Relaxed structures: In4AlGaSb6

Biaxial strain was applied to In4AlGaSb6 in the (0001) plane. Positive strain is tensile. The atoms and the rest of the lattice relaxed, so that the only stress is the imposed one.

In4AlGaSb6 (P3m1), relaxed in PBE (VASP):
{"group": "P3m1", "cell": {"a": 4.604, "c": 44.95}, "sites": [["Al", "1a", 0, 0, 0.0833], ["Al", "1a", 0, 0, 0.3332], ["Ga", "1a", 0, 0, 0.5827], ["Ga", "1a", 0, 0, 0.8328], ["In", "1b", "1/3", "2/3", 0.0015], ["In", "1b", "1/3", "2/3", 0.2515], ["In", "1b", "1/3", "2/3", 0.5016], ["In", "1b", "1/3", "2/3", 0.7517], ["In", "1c", "2/3", "1/3", 0.1655], ["In", "1c", "2/3", "1/3", 0.4155], ["In", "1c", "2/3", "1/3", 0.6654], ["In", "1c", "2/3", "1/3", 0.9153], ["Sb", "1a", 0, 0, 0.1432], ["Sb", "1a", 0, 0, 0.3932], ["Sb", "1a", 0, 0, 0.6429], ["Sb", "1a", 0, 0, 0.8929], ["Sb", "1b", "1/3", "2/3", 0.0654], ["Sb", "1b", "1/3", "2/3", 0.3154], ["Sb", "1b", "1/3", "2/3", 0.5654], ["Sb", "1b", "1/3", "2/3", 0.8155], ["Sb", "1c", "2/3", "1/3", 0.2291], ["Sb", "1c", "2/3", "1/3", 0.4791], ["Sb", "1c", "2/3", "1/3", 0.729], ["Sb", "1c", "2/3", "1/3", 0.979]]}

In4AlGaSb6 (P3m1), -0.8% biaxial strain in the (0001) plane, relaxed in PBE (VASP):
{"group": "P3m1", "cell": {"a": 4.567, "c": 45.149}, "sites": [["Al", "1a", 0, 0, 0.0834], ["Al", "1a", 0, 0, 0.3333], ["Ga", "1a", 0, 0, 0.5829], ["Ga", "1a", 0, 0, 0.8329], ["In", "1b", "1/3", "2/3", 0.0017], ["In", "1b", "1/3", "2/3", 0.2517], ["In", "1b", "1/3", "2/3", 0.5018], ["In", "1b", "1/3", "2/3", 0.7519], ["In", "1c", "2/3", "1/3", 0.1657], ["In", "1c", "2/3", "1/3", 0.4157], ["In", "1c", "2/3", "1/3", 0.6655], ["In", "1c", "2/3", "1/3", 0.9155], ["Sb", "1a", 0, 0, 0.143], ["Sb", "1a", 0, 0, 0.393], ["Sb", "1a", 0, 0, 0.6427], ["Sb", "1a", 0, 0, 0.8927], ["Sb", "1b", "1/3", "2/3", 0.0653], ["Sb", "1b", "1/3", "2/3", 0.3153], ["Sb", "1b", "1/3", "2/3", 0.5652], ["Sb", "1b", "1/3", "2/3", 0.8153], ["Sb", "1c", "2/3", "1/3", 0.229], ["Sb", "1c", "2/3", "1/3", 0.4789], ["Sb", "1c", "2/3", "1/3", 0.7288], ["Sb", "1c", "2/3", "1/3", 0.9788]]}

In4AlGaSb6 (P3m1), -1.6% biaxial strain in the (0001) plane, relaxed in PBE (VASP):
{"group": "P3m1", "cell": {"a": 4.531, "c": 45.361}, "sites": [["Al", "1a", 0, 0, 0.0835], ["Al", "1a", 0, 0, 0.3334], ["Ga", "1a", 0, 0, 0.5831], ["Ga", "1a", 0, 0, 0.8332], ["In", "1b", "1/3", "2/3", 0.0019], ["In", "1b", "1/3", "2/3", 0.2519], ["In", "1b", "1/3", "2/3", 0.5019], ["In", "1b", "1/3", "2/3", 0.7519], ["In", "1c", "2/3", "1/3", 0.1659], ["In", "1c", "2/3", "1/3", 0.4159], ["In", "1c", "2/3", "1/3", 0.6657], ["In", "1c", "2/3", "1/3", 0.9157], ["Sb", "1a", 0, 0, 0.1429], ["Sb", "1a", 0, 0, 0.3928], ["Sb", "1a", 0, 0, 0.6425], ["Sb", "1a", 0, 0, 0.8926], ["Sb", "1b", "1/3", "2/3", 0.0652], ["Sb", "1b", "1/3", "2/3", 0.3151], ["Sb", "1b", "1/3", "2/3", 0.565], ["Sb", "1b", "1/3", "2/3", 0.8151], ["Sb", "1c", "2/3", "1/3", 0.2288], ["Sb", "1c", "2/3", "1/3", 0.4787], ["Sb", "1c", "2/3", "1/3", 0.7286], ["Sb", "1c", "2/3", "1/3", 0.9787]]}

In4AlGaSb6 (P3m1), -2.4% biaxial strain in the (0001) plane, relaxed in PBE (VASP):
{"group": "P3m1", "cell": {"a": 4.494, "c": 45.566}, "sites": [["Al", "1a", 0, 0, 0.0836], ["Al", "1a", 0, 0, 0.3335], ["Ga", "1a", 0, 0, 0.5833], ["Ga", "1a", 0, 0, 0.8334], ["In", "1b", "1/3", "2/3", 0.0021], ["In", "1b", "1/3", "2/3", 0.252], ["In", "1b", "1/3", "2/3", 0.502], ["In", "1b", "1/3", "2/3", 0.752], ["In", "1c", "2/3", "1/3", 0.1661], ["In", "1c", "2/3", "1/3", 0.416], ["In", "1c", "2/3", "1/3", 0.6659], ["In", "1c", "2/3", "1/3", 0.916], ["Sb", "1a", 0, 0, 0.1426], ["Sb", "1a", 0, 0, 0.3925], ["Sb", "1a", 0, 0, 0.6424], ["Sb", "1a", 0, 0, 0.8925], ["Sb", "1b", "1/3", "2/3", 0.065], ["Sb", "1b", "1/3", "2/3", 0.3149], ["Sb", "1b", "1/3", "2/3", 0.5648], ["Sb", "1b", "1/3", "2/3", 0.8149], ["Sb", "1c", "2/3", "1/3", 0.2286], ["Sb", "1c", "2/3", "1/3", 0.4785], ["Sb", "1c", "2/3", "1/3", 0.7285], ["Sb", "1c", "2/3", "1/3", 0.9786]]}

In4AlGaSb6 (P3m1), -2.4% biaxial strain in the (0001) plane, other dimensions held, relaxed in PBE (VASP):
{"group": "P3m1", "cell": {"a": 4.494, "c": 44.949}, "sites": [["Al", "1a", 0, 0, 0.0834], ["Al", "1a", 0, 0, 0.3333], ["Ga", "1a", 0, 0, 0.5831], ["Ga", "1a", 0, 0, 0.8332], ["In", "1b", "1/3", "2/3", 0.0019], ["In", "1b", "1/3", "2/3", 0.2519], ["In", "1b", "1/3", "2/3", 0.5019], ["In", "1b", "1/3", "2/3", 0.7519], ["In", "1c", "2/3", "1/3", 0.1659], ["In", "1c", "2/3", "1/3", 0.4159], ["In", "1c", "2/3", "1/3", 0.6657], ["In", "1c", "2/3", "1/3", 0.9158], ["Sb", "1a", 0, 0, 0.1428], ["Sb", "1a", 0, 0, 0.3927], ["Sb", "1a", 0, 0, 0.6425], ["Sb", "1a", 0, 0, 0.8926], ["Sb", "1b", "1/3", "2/3", 0.0652], ["Sb", "1b", "1/3", "2/3", 0.3152], ["Sb", "1b", "1/3", "2/3", 0.5651], ["Sb", "1b", "1/3", "2/3", 0.8151], ["Sb", "1c", "2/3", "1/3", 0.2288], ["Sb", "1c", "2/3", "1/3", 0.4787], ["Sb", "1c", "2/3", "1/3", 0.7286], ["Sb", "1c", "2/3", "1/3", 0.9787]]}
